Relaxed structures: ZrPt3

In ZrPt3, every Pt atom was replaced by Al, Rh or Ir. Each began in the structure of ZrPt3, and the atoms and the lattice relaxed within its symmetry.

ZrPt3 (Pm-3m), relaxed in PBEsol (Quantum ESPRESSO):
{"group": "Pm-3m", "cell": {"a": 3.992}, "sites": [["Pt", "3c", 0, 0.5, 0.5], ["Zr", "1a", 0, 0, 0]]}

ZrPt3 (Pm-3m), relaxed in r2SCAN+rVV10 (VASP):
{"group": "Pm-3m", "cell": {"a": 4.015}, "sites": [["Pt", "3c", 0, 0.5, 0.5], ["Zr", "1a", 0, 0, 0]]}

ZrAl3 (Pm-3m), relaxed in r2SCAN+rVV10 (VASP):
{"group": "Pm-3m", "cell": {"a": 4.077}, "sites": [["Al", "3c", 0, 0.5, 0.5], ["Zr", "1a", 0, 0, 0]]}

ZrRh3 (Pm-3m), relaxed in PBEsol (Quantum ESPRESSO):
{"group": "Pm-3m", "cell": {"a": 3.905}, "sites": [["Rh", "3c", 0, 0.5, 0.5], ["Zr", "1a", 0, 0, 0]]}

ZrRh3 (Pm-3m), relaxed in LDA (VASP):
{"group": "Pm-3m", "cell": {"a": 3.88}, "sites": [["Rh", "3c", 0, 0.5, 0.5], ["Zr", "1a", 0, 0, 0]]}

ZrRh3 (Pm-3m), relaxed in r2SCAN+rVV10 (VASP):
{"group": "Pm-3m", "cell": {"a": 3.924}, "sites": [["Rh", "3c", 0, 0.5, 0.5], ["Zr", "1a", 0, 0, 0]]}

ZrIr3 (Pm-3m), held on the lattice of ZrPt3, relaxed in PBEsol (Quantum ESPRESSO):
{"group": "Pm-3m", "cell": {"a": 3.992}, "sites": [["Ir", "3c", 0, 0.5, 0.5], ["Zr", "1a", 0, 0, 0]]}

ZrIr3 (Pm-3m), held on the lattice of ZrPt3, relaxed in LDA (VASP):
{"group": "Pm-3m", "cell": {"a": 3.979}, "sites": [["Ir", "3c", 0, 0.5, 0.5], ["Zr", "1a", 0, 0, 0]]}

ZrIr3 (Pm-3m), held on the lattice of ZrPt3, relaxed in r2SCAN+rVV10 (VASP):
{"group": "Pm-3m", "cell": {"a": 4.015}, "sites": [["Ir", "3c", 0, 0.5, 0.5], ["Zr", "1a", 0, 0, 0]]}
